Computed properties of MnSnGe (P4/nmm)

The starting structure is that of MnAlGe (P4/nmm), with Al replaced by Sn.

The geometry is from PBE (GPAW, 550 eV cutoff) under symmetry constraints. Single-point runs followed with LDA (VASP). Values from the machine-learned potential SevenNet-0 follow a separate relaxation.

Computing times, on virtual CPUs of a shared server
Method | k-points | One run
PBE (GPAW) | 8×8×6 | 96 s on 6 CPUs
LDA (VASP) | 8×8×6 | not given
SevenNet-0 | n/a | under 1 s on 1 CPU
One run is the wall time to compute the 6-atom cell from scratch, at fixed geometry with those k-points, plus any analysis of its bands, orbitals and charges, which differs between methods.

The density of states is a broadened average over interpolated bands, and can be 20% or more from the value at the Fermi level itself. The formation energy's elemental references include antiferromagnetic fcc Mn. Bulk MnSnGe was computed with parallel spins. At its relaxed geometry under PBE, one antiparallel start ends about 15 meV per magnetic atom lower, so the moment, gap and stability given are not the ground state's.

The crystal is tetragonal (P4/nmm). Its primitive cell in fractional coordinates:
a, b, c = 4.309, 4.309, 6.08 Å; α, β, γ = 90°, 90°, 90°
Mn 0.5 0.5 0
Mn 0 0 0
Ge 0.5 0 0.7567
Ge 0 0.5 0.2433
Sn 0 0.5 0.6985
Sn 0.5 0 0.3015

Property | PBE | SevenNet-0 | LDA
Formation energy (eV/atom) | 0.097 | 0.020 | n/a
Spin moment per atom (μB) | 0.92 | n/a | 0.85
Volume per atom (Å³) | 18.82 | 17.68 | n/a
Bulk modulus (GPa) | n/a | 68 | n/a
Density of states at E_F (states/eV per atom) | 0.73 | n/a | 0.96
Highest phonon at Γ (cm⁻¹) | 201 | 225 | n/a

It has no band gap in PBE, and the states at the Fermi level are mainly Mn d.

At 0 K, PBE finds it unstable in this magnetic order. In PBE it is unstable against its elements.